Computed properties of Na3AuTe2 (I4132)

Na3AuTe2 was built from Ag3AuTe2 (I4132) by replacing Ag by Na.

We optimised the atoms and lattice with plane-wave r2SCAN in VASP, keeping the symmetry. We then ran the hybrid HSE06 (VASP) on the result. For comparison we relaxed it with PBEsol (VASP) and the machine-learned potential SevenNet-0.

Computing times, on virtual CPUs of a shared Intel Xeon server
Method | k-points | One run
r2SCAN (VASP) | 5×5×5 | not given
r2SCAN (GPAW) | 5×5×5 | 42 min on 8 CPUs
PBEsol (VASP) | 5×5×5 | not given
TASK (GPAW) | 5×5×5 | 24 min on 8 CPUs
M08-SO (VASP) | 3×3×3 | not given
HSE06 (VASP) | 3×3×3 | not given
SevenNet-0 | n/a | under 1 s on 1 CPU
One run is the wall time to compute the 24-atom cell from scratch, at fixed geometry with those k-points, plus any analysis of its bands, orbitals and charges, which differs between methods.

Spin-orbit coupling is left out of the properties listed below, though the crystal holds Te.

data_Na3AuTe2
_symmetry_space_group_name_H-M 'I4132'
_symmetry_Int_Tables_number 214
_cell_length_a 11.338
_cell_length_b 11.338
_cell_length_c 11.338
_cell_angle_alpha 90
_cell_angle_beta 90
_cell_angle_gamma 90
loop_
_atom_site_label
_atom_site_fract_x
_atom_site_fract_y
_atom_site_fract_z
Na1 0 0.25 0.3677
Te1 0.2579 0.2579 0.2579
Au1 0.125 0.125 0.125

At 0 K, SevenNet-0 finds no imaginary vibration at the zone centre.

Property | r2SCAN | HSE06 | PBEsol | SevenNet-0
Band gap (eV) | 2.57 | 2.96 | 2.07 | n/a
Formation energy (eV/atom) | −0.882 | n/a | −0.677 | −0.778
Volume per atom (Å³) | 30.36 | n/a | 29.93 | 32.49
Bulk modulus (GPa) | n/a | n/a | n/a | 13
Harmonic-mean electron mass (m_e) | 0.268 | n/a | 0.249 | n/a

In r2SCAN the gap is nearly direct; the valence edge is mainly Te p and Au d; the conduction edge is mainly Te s and Au d. M08-SO typically makes a semiconductor's gap 1.7 eV too wide. The hybrid M08-SO in the program VASP disagrees on the band gap, giving 4.14 eV.